Relaxed structures: CrTiCN

In CrTiCN, every Ti atom was replaced by V, Zr or Hf. Each began in the structure of CrTiCN, and the atoms and the lattice relaxed within its symmetry.

CrVCN (P4/mmm), held on the lattice of CrTiCN, spin-polarized, relaxed in PBEsol:
{"group": "P4/mmm", "cell": {"a": 2.902, "c": 4.218}, "sites": [["C", "1b", 0, 0, 0.5], ["Cr", "1d", 0.5, 0.5, 0.5], ["N", "1c", 0.5, 0.5, 0], ["V", "1a", 0, 0, 0]]}
